Crystal record: Sr2FeCuO6 (R-3)

Sr2FeCuO6 was derived from Sr2FeAuO6 (R-3) by replacing Au by Cu.

PBEsol: plane-wave DFT (our DFT code), gave the structure
r2SCAN+SOC: meta-GGA DFT (VASP), at the PBEsol geometry
MVS: meta-GGA DFT (VASP), at the PBEsol geometry
r2SCAN: meta-GGA DFT (our DFT code), relaxed for itself

Computing times, on virtual CPUs of a shared AMD EPYC server
Method | k-points | One run
PBEsol (our DFT code) | 7×7×7 | 55 s on 1 CPU
MVS (VASP) | 7×7×7 | not given
r2SCAN+SOC (VASP) | 7×7×7 | not given
r2SCAN (our DFT code) | 7×7×7 | 54 s on 1 CPU
HSE06 (our DFT code) | 7×7×7 | 61 s on 8 CPUs
PBEsol+DMFT (w2dynamics) | 8×8×8 | not given
One run is the wall time to compute the 10-atom cell from scratch, at fixed geometry with those k-points, plus any analysis of its bands, orbitals and charges, which differs between methods. DMFT's k-points and times are for primitive cells, which can have fewer atoms, and one run covers its bands and all the iterations of its loop.

PBEsol: This metal's phonons change too much with the k-mesh or smearing to give. PBEsol often misses the gap of magnetic compounds like this one. MVS is the meta-GGA “made very simple”, a forerunner of SCAN. The density of states is a broadened average over interpolated bands, and can be 20% or more from the value at the Fermi level itself. Bulk Sr2FeCuO6 was computed with parallel spins. At its relaxed geometry under PBEsol, the lower of two antiparallel starts ends within 15 meV per magnetic atom, so the true order is left open.

The crystal is trigonal, R-3 (No. 148, hexagonal axes), with a = 5.385 Å, c = 13.151 Å. Its sites are O 18f (0.1460, 0.3247, 0.0813); Fe 3a (0, 0, 0); Sr 6c (0, 0, 0.2500); Cu 3b (0, 0, 1/2).

Property | Method and value
Formation energy (eV/atom) | PBEsol gives −1.779
Spin moment per atom (μB) | PBEsol gives 0.34, r2SCAN+SOC gives 0.43, MVS gives 0.42, r2SCAN gives 0.50
Volume per atom (Å³) | PBEsol gives 11.01
Bulk modulus (GPa) | PBEsol gives 156
Density of states at E_F (states/eV per atom) | PBEsol gives 0.46, r2SCAN+SOC gives 0.42, MVS gives 0.46, r2SCAN gives 0.35

It has no band gap in PBEsol, and the states at the Fermi level are mainly O p. Dynamical mean-field theory (PBEsol+DMFT in w2dynamics; U = 9.4 eV and J = 0.98 eV on Cu d; U = 7.2 eV and J = 0.82 eV on Fe d; a static U of 8 eV on O p) describes the paramagnet at 600 K. Such results depend on U and J, and some true Mott insulators stay metals. The paramagnet is a metal whose carriers scatter off the localised d electrons of Fe, so no mass enhancement is given. It has unscreened d moments of up to 3.1 μB.

The machine-learned potential MACE-MPA-0 relaxes the crystal into a higher symmetry, or very nearly so.